Computed properties of Sc3O (P6322)

The starting structure is a calculated one, made by putting other elements into a structure from the Materials Project or the Crystallography Open Database and relaxing it with the learned potential PET-OMat.

Method
r2SCAN: meta-GGA DFT (our DFT code), gave the structure
PBEsol: plane-wave DFT (our DFT code), relaxed for itself

Computing times, on virtual CPUs of a shared AMD EPYC server
Method | k-points | One run
r2SCAN (our DFT code) | 8×8×7 | 72 s on 1 CPU
PBEsol (our DFT code) | 8×8×7 | 37 s on 1 CPU
r2SCAN-L (VASP) | 8×8×7 | not given
r2SCAN+rVV10 (our DFT code) | 8×8×7 | 25 s on 1 CPU
HSE06 (our DFT code) | 7×7×6 | 2 min on 6 CPUs
One run is the wall time to compute the 8-atom cell from scratch, at fixed geometry with those k-points, plus any analysis of its bands, orbitals and charges, which differs between methods.

The resistivity is only the part that phonons cause in a perfect, ordered crystal, by the Boltzmann equation with harmonic phonons and no thermal expansion. In tests, half of 74 compounds measured 1.1 to 2 times r2SCAN's value, or 1.2 to 2.1 times PBEsol's, in part from their defects. A quarter measured more, carbides often several times as much, and a few about a third less than was computed. Oxides are less sure: in IrO₂, both functionals give only about a quarter of a clean crystal's value. With a mean free path under about 3 nm a real metal's resistivity begins to saturate. That is left out, and may be why PBEsol puts titanium's and vanadium's about 25% high. Vanadium's is 60% high in r2SCAN, which makes its coupling too strong. The mean over directions is the inverse of the mean conductivity, and is near a polycrystal's value.

Properties
Formation energy (eV/atom): r2SCAN gives −1.577, PBEsol gives −1.520
Volume per atom (Å³): r2SCAN gives 17.89, PBEsol gives 17.27
Resistivity from phonons at 300 K (mean over directions), in μΩ cm: r2SCAN gives 106, PBEsol gives 83
Bulk modulus (GPa): PBEsol gives 90

It has no band gap in r2SCAN, and the states at the Fermi level are mainly Sc d. It has none in HSE06 either.

Stability
At 0 K, r2SCAN finds no imaginary vibration in a supercell of 64 atoms, though the machine-learned potential SevenNet-0 finds it unstable, with imaginary vibration at the zone centre (down to 236i cm⁻¹).

Structure
data_Sc3O
_symmetry_space_group_name_H-M 'P6322'
_symmetry_Int_Tables_number 182
_cell_length_a 5.638
_cell_length_b 5.638
_cell_length_c 5.2
_cell_angle_alpha 90
_cell_angle_beta 90
_cell_angle_gamma 120
loop_
_atom_site_label
_atom_site_fract_x
_atom_site_fract_y
_atom_site_fract_z
O1 0.3333 0.6667 0.25
Sc1 0 0.3517 0